Relaxed structures from a DFT study of interstitial F in ZrO2 (Pca21)

They can include metastable forms and reference structures, such as a clean host or a free molecule. Learned potentials proposed many of the starting structures, and made any amorphous part.

A periodic cell (FO64Zr32, charge -1), relaxed in r2SCAN:
97
Lattice="10.5722 0 0 5.2861 -10.1442 0 5.2861 0 -10.1948" pbc="T T T"
Zr 13.336 -6.355 -10.178
Zr 18.63 -6.266 -10.181
Zr 10.684 -3.852 -10.174
Zr 16.004 -3.892 -10.179
Zr 10.768 -8.963 -10.141
F 12.998 -8.615 -9.8
O 14.709 -10.049 -8.906
O 19.945 -9.957 -8.937
O 11.978 -5.304 -8.926
O 17.273 -5.273 -8.904
O 9.337 -4.892 -8.897
O 14.627 -4.889 -8.92
O 6.654 -0.35 -8.853
O 12.022 -0.201 -8.932
O 16.542 -7.971 -8.393
O 8.61 -7.251 -8.351
O 11.3 -2.919 -8.351
O 8.656 -2.242 -8.396
O 13.929 -2.206 -8.369
O 11.208 -7.996 -8.287
O 5.973 -2.946 -8.34
O 13.9 -7.157 -8.201
Zr 13.044 -8.974 -7.656
Zr 18.348 -8.967 -7.67
Zr 13.07 -3.937 -7.658
Zr 15.697 -6.259 -7.636
Zr 10.402 -6.243 -7.637
Zr 7.76 -3.899 -7.638
Zr 5.122 -1.214 -7.635
Zr 10.431 -1.236 -7.637
O 9.147 -9.98 -6.392
O 14.417 -9.992 -6.394
O 11.803 -5.271 -6.358
O 9.151 -4.892 -6.35
O 6.499 -0.176 -6.352
O 11.808 -0.221 -6.395
O 6.504 -5.271 -6.333
O 14.446 -4.877 -6.337
O 7.233 -7.967 -5.887
O 12.531 -7.964 -5.79
O 9.874 -7.264 -5.84
O 15.161 -7.277 -5.831
O 7.23 -2.884 -5.824
O 12.516 -2.898 -5.834
O 4.596 -2.211 -5.798
O 9.871 -2.209 -5.809
Zr 16.011 -8.997 -5.178
Zr 10.742 -8.945 -5.104
Zr 8.093 -6.276 -5.106
Zr 13.431 -6.275 -5.063
Zr 10.758 -3.904 -5.084
Zr 8.085 -1.194 -5.093
Zr 13.397 -1.212 -5.118
Zr 5.454 -3.92 -5.05
O 9.368 -9.981 -3.856
O 14.658 -9.975 -3.841
O 6.781 -5.27 -3.776
O 12.036 -5.268 -3.8
O 9.391 -4.893 -3.796
O 14.709 -4.929 -3.772
O 6.724 -0.182 -3.817
O 12.005 -0.218 -3.841
O 5.997 -7.969 -3.499
O 8.721 -7.322 -3.384
O 11.309 -7.949 -3.272
O 6.027 -2.86 -3.285
O 11.302 -2.886 -3.272
O 3.37 -2.22 -3.288
O 8.658 -2.184 -3.262
O 13.976 -7.285 -3.225
Zr 13.07 -8.964 -2.555
Zr 7.737 -8.94 -2.64
Zr 5.126 -1.174 -2.574
Zr 10.425 -1.186 -2.562
Zr 10.407 -6.267 -2.543
Zr 7.77 -3.878 -2.51
Zr 13.09 -3.91 -2.532
Zr 5.261 -6.384 -2.432
O 9.143 -9.952 -1.324
O 14.452 -9.956 -1.279
O 6.919 -7.475 -1.341
O 11.751 -5.251 -1.255
O 6.423 -5.076 -1.261
O 6.507 -0.196 -1.28
O 1.232 -0.101 -1.275
O 9.09 -4.952 -1.246
O 3.82 -4.92 -1.232
O 4.558 -2.18 -0.754
O 12.473 -7.958 -0.733
O 9.801 -7.311 -0.728
O 1.93 -2.856 -0.721
O 7.218 -2.836 -0.7
O 9.875 -2.204 -0.745
O 4.527 -7.301 -0.631
Zr 10.731 -9.001 -0.013
Zr 2.804 -1.152 -0.005
Zr 8.105 -1.175 -0.01

A periodic cell (FO64Zr32, charge +1), relaxed in r2SCAN:
97
Lattice="10.5722 0 0 5.2861 -10.1442 0 5.2861 0 -10.1948" pbc="T T T"
Zr 10.761 -8.966 -10.167
Zr 16.089 -9.04 -10.181
Zr 18.664 -6.27 -10.176
Zr 10.689 -3.877 -10.166
Zr 16.015 -3.913 -10.172
Zr 8.064 -1.204 -10.164
Zr 13.396 -1.223 -10.181
Zr 13.256 -6.191 -10.081
O 19.931 -9.957 -8.913
O 14.633 -9.926 -8.88
O 17.262 -5.277 -8.913
O 11.939 -5.232 -8.873
O 9.327 -4.892 -8.9
O 14.587 -4.838 -8.892
O 6.711 -0.182 -8.891
O 11.979 -0.196 -8.925
O 5.993 -2.885 -8.379
O 11.275 -7.952 -8.345
O 16.555 -8.008 -8.291
O 8.626 -7.256 -8.335
O 11.262 -2.871 -8.326
O 8.632 -2.191 -8.345
O 13.91 -2.164 -8.33
O 13.814 -7.173 -8.179
Zr 15.672 -6.275 -7.653
Zr 13.059 -8.964 -7.605
Zr 18.328 -8.959 -7.637
Zr 10.385 -6.26 -7.611
Zr 7.752 -3.892 -7.636
Zr 13.042 -3.864 -7.613
Zr 5.122 -1.192 -7.65
Zr 10.387 -1.171 -7.616
O 9.153 -9.951 -6.364
O 6.48 -5.254 -6.371
O 11.795 -5.259 -6.354
O 9.142 -4.878 -6.363
O 14.439 -4.865 -6.35
O 6.504 -0.204 -6.366
O 14.423 -9.947 -6.317
O 11.795 -0.198 -6.349
O 7.224 -7.961 -5.801
O 9.858 -7.255 -5.788
O 15.16 -7.25 -5.772
O 7.214 -2.886 -5.8
O 12.506 -2.882 -5.784
O 4.579 -2.172 -5.806
O 9.851 -2.173 -5.789
O 12.47 -7.976 -5.717
Zr 10.702 -9.011 -5.167
Zr 16.042 -8.956 -5.065
Zr 13.387 -6.257 -5.112
Zr 8.047 -6.238 -5.108
Zr 5.427 -3.888 -5.093
Zr 10.728 -3.87 -5.123
Zr 8.082 -1.195 -5.055
Zr 13.374 -1.179 -5.08
O 14.676 -9.971 -3.779
O 9.37 -9.943 -3.815
O 11.944 -5.289 -3.822
O 6.664 -5.238 -3.808
O 14.601 -4.889 -3.806
O 9.297 -4.782 -3.828
O 12.038 -0.168 -3.788
O 6.714 -0.124 -3.803
O 8.564 -7.149 -3.314
O 5.989 -2.859 -3.254
O 11.275 -2.901 -3.265
O 3.353 -2.194 -3.258
O 6.002 -7.96 -3.22
O 11.275 -7.925 -3.204
O 13.886 -7.283 -3.246
O 8.613 -2.156 -3.206
Zr 10.354 -6.089 -2.613
Zr 13.157 -9.021 -2.501
Zr 7.852 -8.916 -2.533
Zr 5.11 -6.259 -2.54
Zr 7.722 -3.869 -2.53
Zr 13.049 -3.89 -2.545
Zr 5.113 -1.174 -2.526
Zr 10.455 -1.193 -2.524
O 10.373 -8.2 -2.088
O 11.75 -5.293 -1.27
O 9.116 -4.987 -1.261
O 3.83 -4.901 -1.257
O 6.566 -0.266 -1.255
O 9.119 -10.032 -1.202
O 14.473 -9.981 -1.24
O 6.462 -5.259 -1.24
O 1.228 -0.164 -1.247
O 7.359 -7.94 -0.674
O 4.606 -7.274 -0.702
O 1.922 -2.9 -0.725
O 7.234 -2.936 -0.661
O 4.576 -2.202 -0.71
O 9.864 -2.227 -0.712
O 12.556 -8.01 -0.641
F 9.953 -7.06 -0.056

A periodic cell (FO64Zr32, charge +3), relaxed in r2SCAN:
97
Lattice="10.5722 0 0 5.2861 -10.1442 0 5.2861 0 -10.1948" pbc="T T T"
Zr 10.745 -8.96 -10.154
Zr 8.088 -1.177 -10.177
Zr 13.397 -1.234 -10.162
Zr 16.074 -9.093 -10.121
Zr 13.256 -6.205 -10.1
Zr 18.66 -6.23 -10.141
Zr 10.682 -3.86 -10.148
Zr 16.016 -3.889 -10.114
O 14.642 -9.983 -8.875
O 19.915 -9.976 -8.897
O 11.955 -5.255 -8.851
O 9.334 -4.906 -8.866
O 14.61 -4.899 -8.867
O 6.706 -0.198 -8.903
O 11.974 -0.22 -8.893
O 17.269 -5.286 -8.849
O 11.284 -7.956 -8.359
O 13.922 -7.276 -8.357
O 8.633 -2.223 -8.359
O 16.555 -7.979 -8.336
O 8.645 -7.293 -8.348
O 5.997 -2.914 -8.321
O 11.264 -2.893 -8.31
O 13.919 -2.226 -8.345
Zr 5.106 -1.222 -7.657
Zr 13.066 -8.981 -7.641
Zr 18.317 -8.968 -7.632
Zr 10.39 -6.271 -7.604
Zr 15.67 -6.265 -7.596
Zr 7.762 -3.91 -7.581
Zr 13.044 -3.902 -7.588
Zr 10.382 -1.207 -7.585
O 9.126 -9.997 -6.382
O 6.527 -0.274 -6.389
O 14.413 -9.965 -6.318
O 6.473 -5.271 -6.305
O 11.762 -5.282 -6.306
O 9.131 -4.931 -6.315
O 14.4 -4.909 -6.314
O 11.781 -0.194 -6.341
O 12.456 -7.956 -5.878
O 7.203 -7.944 -5.795
O 9.785 -7.345 -5.832
O 15.099 -7.288 -5.78
O 7.212 -2.901 -5.763
O 12.476 -2.879 -5.792
O 4.555 -2.195 -5.8
O 9.823 -2.194 -5.777
Zr 10.691 -9.11 -5.248
Zr 16.013 -8.982 -5.069
Zr 13.33 -6.279 -5.053
Zr 5.416 -3.894 -5.061
Zr 10.722 -3.884 -5.082
Zr 13.355 -1.191 -5.068
Zr 8.039 -6.246 -5.028
Zr 8.072 -1.192 -5.043
O 14.664 -9.968 -3.77
O 9.357 -9.91 -3.819
O 11.148 -7.592 -3.778
O 6.672 -5.241 -3.757
O 11.963 -5.197 -3.758
O 14.609 -4.89 -3.767
O 9.287 -4.783 -3.796
O 12.001 -0.175 -3.792
O 6.698 -0.038 -3.806
O 5.995 -2.821 -3.26
O 5.99 -7.935 -3.249
O 13.837 -7.282 -3.222
O 8.643 -7.189 -3.153
O 11.28 -2.868 -3.248
O 3.352 -2.162 -3.24
O 8.609 -2.14 -3.183
Zr 7.762 -8.932 -2.529
O 11.187 -8.034 -2.452
Zr 5.095 -6.251 -2.506
Zr 10.34 -6.026 -2.503
Zr 7.709 -3.85 -2.505
Zr 13.062 -3.858 -2.505
Zr 10.448 -1.186 -2.509
Zr 5.119 -1.129 -2.539
Zr 13.183 -9.034 -2.447
O 14.483 -9.987 -1.216
O 9.198 -9.892 -1.232
O 11.768 -5.265 -1.195
O 6.444 -5.247 -1.214
O 3.834 -4.872 -1.216
O 9.107 -4.906 -1.217
O 6.569 -0.259 -1.23
O 1.251 -0.166 -1.248
O 7.25 -7.929 -0.683
O 4.55 -7.282 -0.707
O 1.918 -2.872 -0.687
O 4.566 -2.165 -0.724
O 9.868 -2.212 -0.681
O 12.53 -8.013 -0.573
O 7.2 -2.921 -0.65
F 9.87 -7.199 -0.545

A periodic cell (FO64Zr32, atomic moments summing to 0.9 μB), relaxed in r2SCAN:
97
Lattice="10.5722 0 0 5.2861 -10.1442 0 5.2861 0 -10.1948" pbc="T T T"
Zr 13.286 -6.307 -10.177
Zr 10.729 -3.895 -10.171
F 11.206 -7.285 -9.232
O 19.962 -9.906 -8.97
O 6.704 -0.013 -8.952
O 14.666 -9.98 -8.926
O 17.297 -5.261 -8.915
O 12.07 -5.114 -8.898
O 9.361 -4.9 -8.915
O 14.666 -4.906 -8.905
O 12.015 -0.187 -8.935
O 16.561 -7.96 -8.37
O 11.29 -2.853 -8.361
O 6.018 -2.842 -8.388
O 8.629 -2.171 -8.361
O 13.949 -2.153 -8.392
O 8.687 -7.276 -8.323
O 13.832 -7.281 -8.336
Zr 18.34 -8.975 -7.669
Zr 15.701 -6.259 -7.657
Zr 7.776 -3.893 -7.661
Zr 10.441 -1.188 -7.651
Zr 5.158 -1.132 -7.676
Zr 13.149 -9.032 -7.577
Zr 13.102 -3.842 -7.646
Zr 10.396 -6.264 -7.523
O 11.254 -8.196 -7.155
O 9.174 -9.95 -6.4
O 14.486 -9.985 -6.357
O 6.505 -5.272 -6.382
O 9.17 -4.886 -6.379
O 14.472 -4.854 -6.372
O 6.603 -0.35 -6.351
O 11.821 -0.194 -6.389
O 11.836 -5.286 -6.347
O 4.588 -2.187 -5.857
O 7.241 -7.966 -5.827
O 15.151 -7.26 -5.849
O 7.262 -2.955 -5.792
O 12.511 -2.894 -5.806
O 9.884 -2.202 -5.805
O 12.657 -8.056 -5.628
O 9.862 -7.127 -5.56
Zr 10.759 -8.96 -5.143
Zr 16.035 -8.964 -5.112
Zr 8.06 -6.249 -5.067
Zr 13.417 -6.166 -5.093
Zr 5.469 -3.868 -5.113
Zr 10.737 -3.907 -5.084
Zr 8.099 -1.221 -5.084
Zr 13.397 -1.188 -5.119
O 9.361 -9.963 -3.858
O 11.989 -0.211 -3.859
O 14.642 -9.971 -3.838
O 6.689 -5.252 -3.801
O 11.998 -5.259 -3.804
O 9.333 -4.857 -3.795
O 14.633 -4.876 -3.828
O 6.714 -0.168 -3.826
O 13.909 -7.26 -3.359
O 5.987 -7.967 -3.321
O 5.991 -2.87 -3.285
O 11.277 -2.907 -3.268
O 3.347 -2.192 -3.283
O 8.621 -2.206 -3.252
O 11.252 -7.972 -3.222
O 8.589 -7.234 -3.219
Zr 7.782 -8.983 -2.608
Zr 13.045 -8.925 -2.57
Zr 5.102 -6.274 -2.577
Zr 5.128 -1.176 -2.564
Zr 10.396 -1.215 -2.596
Zr 10.373 -6.27 -2.542
Zr 7.755 -3.907 -2.53
Zr 13.048 -3.881 -2.533
O 9.14 -9.973 -1.289
O 14.42 -10.004 -1.321
O 11.768 -5.27 -1.261
O 3.844 -4.915 -1.27
O 1.216 -0.247 -1.321
O 6.5 -0.19 -1.283
O 6.451 -5.29 -1.244
O 9.093 -4.912 -1.242
O 7.22 -8.008 -0.856
O 4.421 -7.386 -0.944
O 12.478 -7.957 -0.707
O 9.828 -7.265 -0.684
O 1.938 -2.894 -0.712
O 7.199 -2.879 -0.73
O 4.561 -2.196 -0.726
O 9.858 -2.211 -0.738
Zr 5.409 -9.014 -0.191
Zr 10.727 -8.963 -0.024
Zr 13.38 -6.262 0.001
Zr 10.714 -3.905 -0.002
Zr 2.809 -1.187 -0.005
Zr 8.084 -1.195 -0.03

A periodic cell (FO64Zr32, charge +2, atomic moments summing to 0.9 μB), relaxed in r2SCAN:
97
Lattice="10.5722 0 0 5.2861 -10.1442 0 5.2861 0 -10.1948" pbc="T T T"
Zr 18.695 -6.265 -10.158
Zr 10.751 -3.906 -10.184
Zr 16.055 -3.846 -10.165
Zr 10.627 -9.019 -10.104
Zr 16.034 -8.976 -10.142
Zr 13.458 -6.139 -10.122
Zr 8.107 -1.2 -10.111
Zr 13.34 -1.224 -10.149
O 19.9 -9.971 -8.856
O 14.648 -9.944 -8.855
O 17.289 -5.252 -8.903
O 12.016 -5.242 -8.883
O 9.368 -4.885 -8.91
O 14.636 -4.864 -8.897
O 6.7 -0.182 -8.878
O 11.997 -0.173 -8.872
O 11.28 -7.96 -8.361
O 8.649 -7.264 -8.36
O 11.286 -2.862 -8.366
O 16.579 -7.945 -8.346
O 13.911 -7.242 -8.334
O 6.001 -2.86 -8.35
O 8.65 -2.164 -8.32
O 13.916 -2.185 -8.312
Zr 7.763 -3.856 -7.667
Zr 13.044 -8.953 -7.601
Zr 18.329 -8.947 -7.604
Zr 10.442 -6.253 -7.644
Zr 15.689 -6.271 -7.634
Zr 13.039 -3.869 -7.591
Zr 5.126 -1.187 -7.597
Zr 10.425 -1.177 -7.587
O 6.495 -5.221 -6.394
O 9.181 -4.804 -6.397
O 14.421 -9.951 -6.312
O 9.135 -9.944 -6.311
O 11.783 -5.26 -6.323
O 14.435 -4.888 -6.346
O 6.489 -0.181 -6.326
O 11.789 -0.153 -6.32
O 9.835 -7.261 -5.875
O 7.159 -7.882 -5.841
O 12.476 -7.949 -5.783
O 15.15 -7.269 -5.793
O 7.219 -2.891 -5.799
O 12.486 -2.889 -5.779
O 4.57 -2.2 -5.794
O 9.879 -2.178 -5.763
Zr 8.061 -6.122 -5.279
Zr 10.709 -8.945 -5.074
Zr 13.382 -6.257 -5.081
Zr 5.436 -3.89 -5.079
Zr 8.079 -1.191 -5.072
Zr 13.384 -1.204 -5.09
Zr 15.985 -8.968 -5.045
Zr 10.732 -3.889 -5.046
O 9.341 -10.027 -3.761
O 14.62 -9.984 -3.764
O 8.485 -7.653 -3.811
O 6.732 -5.323 -3.832
O 12.04 -5.259 -3.773
O 9.354 -5.058 -3.815
O 14.66 -4.907 -3.799
O 11.943 -0.301 -3.805
O 6.697 -0.194 -3.778
O 13.931 -7.294 -3.254
O 8.644 -2.26 -3.267
O 6.018 -8.039 -3.151
O 11.199 -7.944 -3.232
O 11.254 -2.951 -3.183
O 6.001 -2.93 -3.24
O 3.355 -2.203 -3.247
Zr 7.704 -9.228 -2.507
Zr 13.036 -8.979 -2.516
O 8.57 -7.231 -2.491
Zr 5.127 -6.295 -2.536
Zr 7.771 -3.946 -2.547
Zr 13.105 -3.886 -2.517
Zr 5.151 -1.229 -2.509
Zr 10.358 -1.24 -2.512
Zr 10.565 -6.189 -2.448
O 3.911 -4.914 -1.256
O 9.134 -9.962 -1.198
O 14.384 -9.98 -1.219
O 6.577 -5.346 -1.246
O 11.86 -5.234 -1.218
O 9.227 -4.824 -1.244
O 1.187 -0.179 -1.224
O 6.487 -0.204 -1.222
O 12.5 -7.938 -0.721
O 4.631 -7.295 -0.69
O 1.958 -2.872 -0.681
O 7.232 -2.924 -0.724
O 4.582 -2.209 -0.691
O 9.864 -2.16 -0.654
O 9.914 -7.198 -0.578
F 7.262 -8.032 -0.526

A periodic cell (FO64Zr32, charge +1), relaxed in r2SCAN:
97
Lattice="10.5722 0 0 5.2861 -10.1442 0 5.2861 0 -10.1948" pbc="T T T"
Zr 15.999 -8.94 -10.167
Zr 16.003 -3.865 -10.167
Zr 18.649 -6.264 -10.131
Zr 13.358 -6.231 -10.15
Zr 10.743 -3.875 -10.145
O 19.9 -9.876 -8.957
O 14.628 -9.953 -8.905
O 12.032 -5.22 -8.86
O 17.277 -5.23 -8.889
O 9.367 -4.879 -8.871
O 14.657 -4.863 -8.863
O 11.987 -0.171 -8.91
O 6.721 -0.141 -8.948
O 6.05 -2.81 -8.452
O 13.932 -2.161 -8.49
O 11.281 -7.931 -8.378
O 16.57 -7.938 -8.353
O 13.93 -7.269 -8.356
O 8.635 -2.194 -8.355
O 8.626 -7.237 -8.32
O 11.306 -2.867 -8.326
Zr 5.153 -1.087 -7.814
Zr 10.386 -1.185 -7.655
Zr 13.049 -8.949 -7.64
Zr 18.322 -8.941 -7.647
Zr 10.43 -6.237 -7.618
Zr 15.68 -6.247 -7.618
Zr 7.754 -3.885 -7.612
Zr 13.12 -3.818 -7.583
O 9.125 -10.071 -6.395
O 14.395 -9.965 -6.359
O 6.517 -5.306 -6.35
O 15.156 -2.605 -6.429
O 6.451 -0.228 -6.38
O 11.74 -0.163 -6.365
O 11.771 -5.231 -6.321
O 14.392 -4.989 -6.313
O 9.14 -4.892 -6.335
O 7.222 -8.001 -5.773
O 12.468 -7.982 -5.81
O 9.845 -7.304 -5.814
O 15.123 -7.283 -5.798
O 7.189 -2.915 -5.753
O 12.521 -2.845 -5.774
O 9.848 -2.194 -5.814
Zr 10.698 -9.006 -5.087
Zr 15.962 -8.94 -5.072
Zr 8.094 -6.28 -5.097
Zr 13.326 -6.287 -5.077
Zr 10.705 -3.889 -5.073
O 4.46 -2.17 -5.051
Zr 8.074 -1.2 -5.099
Zr 13.206 -1.065 -5.1
Zr 5.477 -3.995 -4.993
O 9.294 -10 -3.792
O 14.607 -9.967 -3.817
O 6.688 -5.291 -3.786
O 11.937 -5.309 -3.785
O 9.333 -4.893 -3.793
O 6.693 -0.207 -3.81
O 11.948 -0.173 -3.79
O 14.574 -4.865 -3.749
O 11.247 -7.986 -3.266
O 8.622 -7.272 -3.263
O 13.906 -7.26 -3.25
O 11.317 -2.877 -3.272
O 8.626 -2.205 -3.264
O 5.96 -7.959 -3.228
O 5.945 -2.935 -3.128
F 3.226 -2.107 -2.98
Zr 7.754 -8.95 -2.518
Zr 13.041 -8.948 -2.546
Zr 5.101 -6.257 -2.497
Zr 10.366 -6.287 -2.534
Zr 12.965 -4.021 -2.474
Zr 7.756 -3.892 -2.508
Zr 5.187 -1.151 -2.493
Zr 10.378 -1.189 -2.538
O 9.146 -9.958 -1.256
O 14.427 -9.945 -1.287
O 1.215 -0.187 -1.271
O 6.489 -0.16 -1.265
O 6.485 -5.259 -1.221
O 11.766 -5.267 -1.249
O 3.833 -4.89 -1.209
O 9.126 -4.885 -1.232
O 7.218 -7.929 -0.72
O 12.497 -7.946 -0.708
O 9.846 -7.254 -0.701
O 4.557 -7.247 -0.698
O 1.922 -2.895 -0.73
O 7.212 -2.867 -0.713
O 4.595 -2.166 -0.674
O 9.858 -2.177 -0.741
Zr 5.456 -8.929 -0.033
Zr 2.805 -1.204 -0.003
Zr 8.071 -1.164 -0.022

A periodic cell (FO64Zr32, atomic moments summing to 0.9 μB), relaxed in r2SCAN:
97
Lattice="10.5722 0 0 5.2861 -10.1442 0 5.2861 0 -10.1948" pbc="T T T"
Zr 10.738 -8.971 -10.169
Zr 16.034 -8.988 -10.164
Zr 10.701 -3.897 -10.181
Zr 8.029 -1.242 -10.153
Zr 13.376 -1.21 -10.188
Zr 13.28 -6.18 -10.06
F 15.356 -6.894 -9.924
O 19.929 -9.955 -8.915
O 14.611 -9.913 -8.892
O 17.266 -5.265 -8.927
O 11.944 -5.228 -8.88
O 9.326 -4.89 -8.917
O 14.562 -4.776 -8.88
O 6.694 -0.189 -8.887
O 11.978 -0.204 -8.922
O 11.266 -7.955 -8.362
O 8.615 -7.26 -8.359
O 5.998 -2.873 -8.405
O 11.263 -2.868 -8.337
O 8.638 -2.185 -8.333
O 13.9 -2.142 -8.329
O 16.55 -8.054 -8.214
O 13.772 -7.15 -8.119
Zr 15.658 -6.282 -7.671
Zr 13.047 -8.973 -7.609
Zr 18.334 -8.97 -7.63
Zr 10.386 -6.261 -7.633
Zr 7.746 -3.891 -7.649
Zr 13.042 -3.849 -7.61
Zr 5.12 -1.194 -7.643
Zr 10.4 -1.155 -7.626
O 11.788 -5.253 -6.367
O 6.473 -5.25 -6.397
O 9.148 -4.864 -6.387
O 14.437 -4.876 -6.352
O 6.504 -0.196 -6.36
O 9.151 -9.959 -6.347
O 14.43 -9.95 -6.33
O 11.799 -0.205 -6.335
O 7.235 -7.967 -5.806
O 12.491 -7.981 -5.761
O 9.864 -7.258 -5.842
O 15.182 -7.248 -5.756
O 7.216 -2.884 -5.815
O 12.515 -2.873 -5.785
O 4.584 -2.186 -5.816
O 9.862 -2.171 -5.802
Zr 8.053 -6.231 -5.154
Zr 10.72 -8.986 -5.13
Zr 13.393 -6.271 -5.122
Zr 5.43 -3.895 -5.096
Zr 10.735 -3.867 -5.121
Zr 8.093 -1.193 -5.068
Zr 13.378 -1.169 -5.061
Zr 16.066 -8.952 -5.048
O 9.404 -9.952 -3.785
O 14.673 -9.965 -3.786
O 11.982 -5.265 -3.848
O 6.689 -5.246 -3.827
O 14.623 -4.901 -3.817
O 9.32 -4.806 -3.847
O 6.725 -0.169 -3.8
O 12.064 -0.161 -3.771
O 11.362 -7.886 -3.363
O 8.584 -7.178 -3.424
O 13.922 -7.285 -3.25
O 6.003 -2.893 -3.252
O 11.285 -2.882 -3.272
O 3.371 -2.223 -3.277
O 6.036 -7.96 -3.196
O 8.63 -2.178 -3.234
Zr 10.387 -6.185 -2.664
Zr 5.127 -6.268 -2.557
Zr 13.051 -3.908 -2.566
Zr 13.088 -8.995 -2.523
Zr 7.933 -8.88 -2.478
Zr 7.754 -3.891 -2.545
Zr 5.117 -1.207 -2.513
Zr 10.449 -1.176 -2.529
O 9.991 -8.028 -1.715
O 11.759 -5.302 -1.299
O 9.13 -5.046 -1.273
O 3.839 -4.91 -1.272
O 6.51 -0.22 -1.252
O 14.431 -9.981 -1.246
O 6.483 -5.274 -1.248
O 1.197 -0.158 -1.232
O 3.789 -0.024 -1.227
O 12.511 -7.983 -0.665
O 4.607 -7.272 -0.707
O 1.91 -2.921 -0.74
O 7.237 -2.928 -0.689
O 4.568 -2.249 -0.701
O 9.854 -2.24 -0.726
O 7.396 -7.949 -0.622
Zr 13.373 -6.264 0
Zr 10.716 -3.938 -0.007

A periodic cell (FO64Zr32, charge -1), relaxed in r2SCAN:
97
Lattice="10.5722 0 0 5.2861 -10.1442 0 5.2861 0 -10.1948" pbc="T T T"
Zr 8.026 -1.229 -10.191
Zr 16.034 -8.841 -10.056
Zr 13.37 -6.233 -10.076
O 15.321 -6.912 -9.806
O 17.283 -5.224 -8.974
O 9.34 -4.868 -8.951
O 14.6 -9.889 -8.916
O 19.927 -9.936 -8.941
O 11.964 -5.224 -8.927
O 14.548 -4.689 -8.906
O 6.682 -0.184 -8.926
O 11.984 -0.154 -8.931
O 11.242 -7.959 -8.39
O 8.604 -7.236 -8.387
O 5.998 -2.857 -8.434
O 11.272 -2.851 -8.372
O 8.639 -2.162 -8.358
O 13.882 -2.103 -8.344
O 16.576 -8.078 -8.109
O 13.697 -7.095 -8.032
Zr 15.626 -6.278 -7.746
Zr 10.405 -6.24 -7.68
Zr 7.748 -3.877 -7.681
Zr 5.119 -1.187 -7.675
Zr 10.405 -1.137 -7.663
Zr 13.026 -8.963 -7.633
Zr 18.381 -8.962 -7.618
Zr 13.046 -3.843 -7.645
O 9.17 -9.961 -6.356
O 14.443 -9.942 -6.363
O 6.494 -5.257 -6.437
O 11.788 -5.244 -6.399
O 9.156 -4.854 -6.42
O 14.442 -4.875 -6.38
O 6.51 -0.195 -6.382
O 11.813 -0.214 -6.355
O 9.875 -7.247 -5.887
O 7.274 -7.99 -5.768
O 12.521 -8.003 -5.812
O 15.195 -7.243 -5.759
O 7.223 -2.879 -5.843
O 12.523 -2.868 -5.805
O 4.589 -2.196 -5.849
O 9.868 -2.16 -5.839
Zr 13.403 -6.289 -5.157
Zr 8.076 -6.233 -5.178
Zr 10.744 -3.853 -5.156
Zr 16.062 -8.952 -5.088
Zr 10.75 -8.947 -5.121
Zr 5.443 -3.902 -5.133
Zr 8.096 -1.179 -5.103
Zr 13.397 -1.17 -5.086
O 6.717 -5.247 -3.86
O 12.006 -5.228 -3.89
O 9.358 -4.838 -3.884
O 14.663 -9.956 -3.818
O 9.405 -9.939 -3.797
O 14.643 -4.889 -3.848
O 6.725 -0.173 -3.82
O 12.054 -0.168 -3.797
O 11.415 -7.843 -3.464
O 8.631 -7.211 -3.424
O 13.954 -7.259 -3.267
O 6.001 -2.888 -3.274
O 11.283 -2.868 -3.302
O 3.375 -2.208 -3.303
O 8.636 -2.189 -3.284
O 6.032 -7.96 -3.22
Zr 10.442 -6.208 -2.733
Zr 13.041 -8.952 -2.563
Zr 5.138 -6.252 -2.583
Zr 7.762 -3.896 -2.563
Zr 13.062 -3.889 -2.603
Zr 10.422 -1.177 -2.553
Zr 7.866 -8.915 -2.53
Zr 5.13 -1.183 -2.51
F 9.897 -8.004 -1.633
O 11.775 -5.297 -1.355
O 14.41 -9.956 -1.278
O 6.497 -5.246 -1.294
O 9.151 -5.039 -1.322
O 3.853 -4.88 -1.305
O 1.168 -0.16 -1.266
O 6.481 -0.152 -1.268
O 3.74 -0.013 -1.288
O 12.478 -2.909 -0.774
O 9.837 -2.229 -0.753
O 7.343 -7.951 -0.662
O 12.493 -7.928 -0.716
O 4.601 -7.243 -0.727
O 7.23 -2.884 -0.738
O 4.571 -2.228 -0.708
Zr 10.706 -3.952 -0.055
Zr 5.444 -8.95 -0.014
Zr 13.379 -6.228 -0.036
Zr 5.443 -3.895 -0.024
Zr 8.067 -1.163 -0.019
